Relaxed structures: TiSe2

The crystal structure of TiSe2 at 4 GPa was changed from R-3m to octahedral (1T), P63mc or P-3c1. The composition was held, and the atoms and the lattice relaxed at 4 GPa within each structure's symmetry.

TiSe2 (P-3m1), at 4 GPa, started as octahedral (1T), relaxed in r2SCAN+D3(BJ) (VASP):
{"group": "P-3m1", "cell": {"a": 3.476, "c": 5.735}, "sites": [["Se", "2d", "1/3", "2/3", 0.2659], ["Ti", "1a", 0, 0, 0]]}

TiSe2 (P-3m1), at 4 GPa, started as octahedral (1T), relaxed in rev-vdW-DF2 (Quantum ESPRESSO):
{"group": "P-3m1", "cell": {"a": 3.455, "c": 5.753}, "sites": [["Se", "2d", "1/3", "2/3", 0.2699], ["Ti", "1a", 0, 0, 0]]}

TiSe2 (P63mc), at 4 GPa, relaxed in r2SCAN+D3(BJ) (VASP):
{"group": "P6_3mc", "cell": {"a": 3.474, "c": 11.677}, "sites": [["Se", "2a", 0, 0, 0.1313], ["Se", "2b", "1/3", "2/3", 0.3695], ["Ti", "2b", "1/3", "2/3", 0.9998]]}

TiSe2 (P63mc), at 4 GPa, relaxed in rev-vdW-DF2 (Quantum ESPRESSO):
{"group": "P6_3mc", "cell": {"a": 3.449, "c": 11.74}, "sites": [["Se", "2a", 0, 0, 0.1332], ["Se", "2b", "1/3", "2/3", 0.3677], ["Ti", "2b", "1/3", "2/3", 0.9997]]}
